VCo2PtSi2 (P21/m)

This crystal was modelled from VCo2NiSi2 (P21/m; itself made from VCoSi by substitution) by replacing Ni by Pt.

PBEsol: plane-wave DFT (VASP), gave the structure
SevenNet-l3i5: machine-learned potential, relaxed for itself
SCAN: meta-GGA DFT (VASP), relaxed for itself

Computing times, on virtual CPUs of a shared server
Method | k-points | One run
PBEsol (VASP) | 6×9×5 | 2.9 min on 4 CPUs
SCAN (VASP) | 6×9×5 | 4.4 min on 16 CPUs
SevenNet-l3i5 | n/a | 1.4 s on 1 CPU
One run is the wall time to compute the 12-atom cell from scratch, at fixed geometry with those k-points, plus any analysis of its bands, orbitals and charges, which differs between methods.

The density of states is a broadened average over interpolated bands, and can be 20% or more from the value at the Fermi level itself. The properties listed below are for a state with no moment on Co.

Property | PBEsol | SevenNet-l3i5 | SCAN
Formation energy (eV/atom) | −0.624 | −0.597 | n/a
Volume per atom (Å³) | 11.96 | 12.31 | 11.83
Bulk modulus (GPa) | n/a | 205 | n/a
Density of states within 0.4 eV of E_F (states/eV per atom) | 0.88 | n/a | 0.72

It has no band gap in PBEsol, and the states at the Fermi level are mainly Co d and V d.

At 0 K, SevenNet-l3i5 finds no imaginary vibration in a supercell of 24 atoms.

data_VCo2PtSi2
_symmetry_space_group_name_H-M 'P21/m'
_symmetry_Int_Tables_number 11
_cell_length_a 5.668
_cell_length_b 3.646
_cell_length_c 6.947
_cell_angle_alpha 90
_cell_angle_beta 90.91
_cell_angle_gamma 90
loop_
_atom_site_label
_atom_site_fract_x
_atom_site_fract_y
_atom_site_fract_z
Si1 0.2411 0.75 0.3828
Si2 0.2675 0.25 0.8789
V1 0.0301 0.25 0.1793
Co1 0.3358 0.75 0.0688
Co2 0.1448 0.25 0.5627
Pt1 0.5337 0.25 0.3106